Crystal record: CoRhIr2Cu2 (Pmm2)

CoRhIr2Cu2 was derived from CoNiCu (Imm2; itself made from Cu by substitution) by making a 1 + 1 superlattice of Co and Rh (001) planes (on the ordered crystal's own axes), then replacing Ni by Ir.

VASP relaxed the cell in PBEsol, with PBE PAW potentials (Co, Cu, Rh_pv, Ir), a 500 eV cutoff, Gaussian smearing of 0.1 eV. A copy was also relaxed with the machine-learned potential PET-OMat-S.

Computing times, on virtual CPUs of a shared server
Method | k-points | One run
PBEsol (VASP) | 14×10×5 | 3.3 min on 6 CPUs
PET-OMat-S | n/a | under 1 s on 1 CPU
One run is the wall time to compute the 6-atom cell from scratch, at fixed geometry with those k-points, plus any analysis of its bands, orbitals and charges, which differs between methods.

The density of states is a broadened average over interpolated bands, and can be 20% or more from the value at the Fermi level itself. The spins were started parallel, and another order may lie lower.

Property | PBEsol | PET-OMat-S
Formation energy (eV/atom) | 0.127 | 0.110
Spin moment per atom (μB) | 0.35 | n/a
Volume per atom (Å³) | 12.61 | 13.08
Bulk modulus (GPa) | n/a | 200
Density of states at E_F (states/eV per atom) | 1.21 | n/a

It has no band gap in PBEsol, and the states at the Fermi level are mainly Ir d, Co d and Rh d.

At 0 K, PET-OMat-S finds no imaginary vibration in a supercell of 48 atoms. In PBEsol it is unstable against its elements.

data_CoRhIr2Cu2
_symmetry_space_group_name_H-M 'Pmm2'
_symmetry_Int_Tables_number 25
_cell_length_a 2.663
_cell_length_b 3.649
_cell_length_c 7.785
_cell_angle_alpha 90
_cell_angle_beta 90
_cell_angle_gamma 90
loop_
_atom_site_label
_atom_site_fract_x
_atom_site_fract_y
_atom_site_fract_z
Rh1 0.5 0.5 0.1668
Co1 0 0 0.6689
Ir1 0 0 0.3384
Ir2 0.5 0.5 0.8263
Cu1 0 0 0.9953
Cu2 0.5 0.5 0.5043